Hexagonal W2TiSe6 from first principles

W2TiSe6 was modelled from W2MoS6 (P-6m2) by replacing Mo by Ti, then replacing S by Se.

Method
Structure relaxed by r2SCAN+rVV10 in our DFT code. Relaxed separately: rVV10 (our DFT code).

Computing times, on virtual CPUs of a shared AMD EPYC server
Method | k-points | One run
r2SCAN+rVV10 (our DFT code) | 11×11×2 | 1.7 min on 1 CPU
r2SCAN+rVV10 (VASP) | 11×11×2 | not given
rVV10 (our DFT code) | 11×11×2 | 69 s on 1 CPU
MS1 (VASP) | 11×11×2 | not given
LAK (VASP) | 11×11×2 | not given
HSE06 (our DFT code) | 10×10×2 | 50 s on 8 CPUs
PBEsol+DMFT (w2dynamics) | 12×12×2 | not given
One run is the wall time to compute the 9-atom cell from scratch, at fixed geometry with those k-points, plus any analysis of its bands, orbitals and charges, which differs between methods. DMFT's k-points and times are for primitive cells, which can have fewer atoms, and one run covers its bands and all the iterations of its loop.

Structure
The crystal is hexagonal (P-6m2). Its primitive cell in JSON:
{"lattice_angstrom": [[3.3534, 0.0, 0.0], [-1.6767, 2.9041, 0.0], [0.0, 0.0, 20.1444]], "species": ["Se", "Se", "Se", "Se", "Se", "Se", "Ti", "W", "W"], "fractional": [[0.0, 0.0, 0.0811], [0.0, 0.0, 0.9189], [0.3333, 0.6667, 0.2413], [0.3333, 0.6667, 0.7587], [0.3333, 0.6667, 0.4047], [0.3333, 0.6667, 0.5953], [0.3333, 0.6667, 0.0], [0.0, 0.0, 0.323], [0.0, 0.0, 0.677]]}

Ti has 6 Se at 2.53 Å; W has 6 Se at 2.54 Å.

Properties
Method | Formation energy (eV/atom) | Volume per atom (Å³) | Highest TO phonon at Γ (cm⁻¹)
r2SCAN+rVV10 | −0.775 | 21.80 | n/a
rVV10 | −0.603 | 22.38 | 315

It has no band gap in r2SCAN+rVV10. The tight-binding model GFN1-xTB disagrees on the volume per atom, giving 19.27 Å³. Dynamical mean-field theory (PBEsol+DMFT in w2dynamics; U = 3.7 eV and J = 0.57 eV on Ti d; a static U of 3 eV on Se p) describes the paramagnet at 600 K. Such results depend on U and J, and some true Mott insulators stay metals. The paramagnet is a Fermi liquid. It has a mass enhancement of 1.1 and no large unscreened d moment.

Stability
At 0 K, rVV10 finds a vibration that is very soft or unstable.